Relaxed structures: MnPd

In MnPd, every Pd atom was replaced by Ni or Pt. Each began in the structure of MnPd, and the atoms and the lattice relaxed within its symmetry.

MnNi (P4/mmm), spin-polarized, relaxed in r2SCAN (VASP):
{"group": "P4/mmm", "cell": {"a": 2.638, "c": 3.458}, "sites": [["Mn", "1a", 0, 0, 0], ["Ni", "1d", 0.5, 0.5, 0.5]]}

MnNi (P4/mmm), held on the lattice of MnPd, spin-polarized, relaxed in r2SCAN (VASP):
{"group": "P4/mmm", "cell": {"a": 2.891, "c": 3.566}, "sites": [["Mn", "1a", 0, 0, 0], ["Ni", "1d", 0.5, 0.5, 0.5]]}

MnNi (P4/mmm), held on the lattice of MnPd, spin-polarized, relaxed in PBEsol (Quantum ESPRESSO):
{"group": "P4/mmm", "cell": {"a": 2.779, "c": 3.622}, "sites": [["Mn", "1a", 0, 0, 0], ["Ni", "1d", 0.5, 0.5, 0.5]]}
